Relaxed structures: Ag4Sn2Se5

In Ag4Sn2Se5, one Se atom in 15 (next to 6 Sn) was replaced by P or S. All runs used one cell of 33 atoms, in which the atoms and the lattice relaxed.

Ag4Sn2Se5 (P-1), relaxed in r2SCAN:
{"group": "P-1", "cell": {"a": 4.189, "b": 4.192, "c": 18.428, "alpha": 90.03, "beta": 96.5, "gamma": 119.9}, "sites": [["Ag", "2i", 0.1723, 0.0874, 0.2583], ["Ag", "2i", 0.3695, 0.1854, 0.5538], ["Se", "1a", 0, 0, 0], ["Se", "2i", 0.2653, 0.1324, 0.3979], ["Se", "2i", 0.4592, 0.7304, 0.1884], ["Sn", "2i", 0.2679, 0.6341, 0.9029]]}

Ag4Sn2Se5 (P-1), relaxed in PBEsol:
{"group": "P-1", "cell": {"a": 4.146, "b": 4.149, "c": 18.105, "alpha": 90.01, "beta": 96.54, "gamma": 119.94}, "sites": [["Ag", "2i", 0.171, 0.0862, 0.2565], ["Ag", "2i", 0.3677, 0.1842, 0.5516], ["Se", "1a", 0, 0, 0], ["Se", "2i", 0.2654, 0.1327, 0.3973], ["Se", "2i", 0.4611, 0.731, 0.1916], ["Sn", "2i", 0.2677, 0.634, 0.9024]]}

P substituting for Se (next to 6 Sn) in Ag4Sn2Se5 (P-1), 1 in 15, relaxed in r2SCAN:
{"group": "P-1", "cell": {"a": 7.184, "b": 7.195, "c": 18.42, "alpha": 93.8, "beta": 93.73, "gamma": 119.83}, "sites": [["Ag", "2i", 0.0842, 0.0851, 0.256], ["Ag", "2i", 0.1502, 0.4821, 0.4471], ["Ag", "2i", 0.1823, 0.1832, 0.5517], ["Ag", "2i", 0.2478, 0.58, 0.7426], ["Ag", "2i", 0.4192, 0.7527, 0.2574], ["Ag", "2i", 0.4828, 0.1494, 0.447], ["P", "1a", 0, 0, 0], ["Se", "2i", 0.0614, 0.397, 0.1842], ["Se", "2i", 0.1314, 0.131, 0.3956], ["Se", "2i", 0.2008, 0.5342, 0.6035], ["Se", "2i", 0.2742, 0.274, 0.8159], ["Se", "2i", 0.3334, 0.6669, 0], ["Se", "2i", 0.3964, 0.0614, 0.1841], ["Se", "2i", 0.4665, 0.7987, 0.3966], ["Sn", "2i", 0.0309, 0.7135, 0.0917], ["Sn", "2i", 0.2868, 0.9688, 0.9082], ["Sn", "2i", 0.3477, 0.3477, 0.0916]]}

P substituting for Se (next to 6 Sn) in Ag4Sn2Se5 (P-1), 1 in 15, relaxed in HSE06:
{"group": "P-1", "cell": {"a": 7.196, "b": 7.197, "c": 18.454, "alpha": 93.9, "beta": 93.81, "gamma": 119.51}, "sites": [["Ag", "2i", 0.084, 0.0845, 0.2558], ["Ag", "2i", 0.149, 0.4817, 0.4433], ["Ag", "2i", 0.1822, 0.1828, 0.5535], ["Ag", "2i", 0.2479, 0.5786, 0.7423], ["Ag", "2i", 0.4204, 0.7522, 0.2577], ["Ag", "2i", 0.4818, 0.1485, 0.4433], ["P", "1a", 0, 0, 0], ["Se", "2i", 0.0588, 0.3962, 0.1808], ["Se", "2i", 0.1302, 0.1297, 0.3958], ["Se", "2i", 0.2019, 0.5341, 0.603], ["Se", "2i", 0.2743, 0.2739, 0.8191], ["Se", "2i", 0.3331, 0.6682, 0], ["Se", "2i", 0.3958, 0.0588, 0.1805], ["Se", "2i", 0.4668, 0.7978, 0.3971], ["Sn", "2i", 0.0309, 0.7131, 0.0906], ["Sn", "2i", 0.2869, 0.9686, 0.9094], ["Sn", "2i", 0.347, 0.3471, 0.0907]]}

S substituting for Se (next to 6 Sn) in Ag4Sn2Se5 (P-1), 1 in 15, relaxed in r2SCAN:
{"group": "P-1", "cell": {"a": 7.238, "b": 7.248, "c": 18.376, "alpha": 82.45, "beta": 86.26, "gamma": 60.08}, "sites": [["Ag", "2i", 0.0005, 0.8148, 0.5537], ["Ag", "2i", 0.0008, 0.9133, 0.2574], ["Ag", "2i", 0.3326, 0.4197, 0.7427], ["Ag", "2i", 0.3331, 0.518, 0.4462], ["Ag", "2i", 0.3339, 0.1483, 0.5538], ["Ag", "2i", 0.3341, 0.247, 0.2573], ["S", "1a", 0, 0, 0], ["Se", "2i", 0.0001, 0.1322, 0.6026], ["Se", "2i", 0.0004, 0.272, 0.1869], ["Se", "2i", 0.3331, 0.2011, 0.3971], ["Se", "2i", 0.3336, 0.4654, 0.6029], ["Se", "2i", 0.3336, 0.3331, 0], ["Se", "2i", 0.3342, 0.0627, 0.8132], ["Se", "2i", 0.3352, 0.6025, 0.1868], ["Sn", "2i", 0.0001, 0.3598, 0.9048], ["Sn", "2i", 0.3273, 0.968, 0.095], ["Sn", "2i", 0.3275, 0.7047, 0.905]]}

S substituting for Se (next to 6 Sn) in Ag4Sn2Se5 (P-1), 1 in 15, relaxed in PBEsol:
{"group": "P-1", "cell": {"a": 7.167, "b": 7.172, "c": 18.051, "alpha": 82.42, "beta": 86.24, "gamma": 60.07}, "sites": [["Ag", "2i", 0.0005, 0.816, 0.5514], ["Ag", "2i", 0.0008, 0.9144, 0.2552], ["Ag", "2i", 0.3326, 0.419, 0.7444], ["Ag", "2i", 0.3329, 0.5174, 0.4485], ["Ag", "2i", 0.3335, 0.1492, 0.5515], ["Ag", "2i", 0.3341, 0.2477, 0.2556], ["S", "1a", 0, 0, 0], ["Se", "2i", 0.0001, 0.1322, 0.6035], ["Se", "2i", 0.0005, 0.2714, 0.1901], ["Se", "2i", 0.333, 0.201, 0.3967], ["Se", "2i", 0.3335, 0.3333, 0], ["Se", "2i", 0.3335, 0.4656, 0.6033], ["Se", "2i", 0.3346, 0.0637, 0.8099], ["Se", "2i", 0.3357, 0.6011, 0.19], ["Sn", "2i", 0, 0.3593, 0.9044], ["Sn", "2i", 0.327, 0.9678, 0.0955], ["Sn", "2i", 0.327, 0.7052, 0.9045]]}

S substituting for Se (next to 6 Sn) in Ag4Sn2Se5 (P-1), 1 in 15, relaxed in HSE06:
{"group": "P-1", "cell": {"a": 7.242, "b": 7.262, "c": 18.443, "alpha": 82.42, "beta": 86.21, "gamma": 60.12}, "sites": [["Ag", "2i", 0.0001, 0.8141, 0.5554], ["Ag", "2i", 0.0006, 0.913, 0.2578], ["Ag", "2i", 0.3331, 0.4198, 0.7425], ["Ag", "2i", 0.3335, 0.2467, 0.2575], ["Ag", "2i", 0.3336, 0.1477, 0.5557], ["Ag", "2i", 0.3337, 0.5185, 0.4443], ["S", "1a", 0, 0, 0], ["Se", "2i", 0, 0.2728, 0.1844], ["Se", "2i", 0.0006, 0.8677, 0.3979], ["Se", "2i", 0.3328, 0.4655, 0.6025], ["Se", "2i", 0.3337, 0.201, 0.3975], ["Se", "2i", 0.3338, 0.333, 0], ["Se", "2i", 0.3341, 0.0618, 0.8157], ["Se", "2i", 0.3351, 0.603, 0.1843], ["Sn", "2i", 0.0003, 0.3593, 0.9056], ["Sn", "2i", 0.3269, 0.9682, 0.0943], ["Sn", "2i", 0.3273, 0.7048, 0.9058]]}
